Relaxed structures: LaScO3

In LaScO3, every La atom was replaced by Y, In or Gd. Each began in the structure of LaScO3, and the atoms and the lattice relaxed within its symmetry.

GdScO3 (P3m1), held on the lattice of LaScO3, spin-polarized, relaxed in PBEsol (VASP):
{"group": "P3m1", "cell": {"a": 3.679, "c": 5.78}, "sites": [["Gd", "1c", "2/3", "1/3", 0.2218], ["O", "1a", 0, 0, 0.3712], ["O", "1b", "1/3", "2/3", 0.0121], ["O", "1c", "2/3", "1/3", 0.6755], ["Sc", "1a", 0, 0, 0.7194]]}
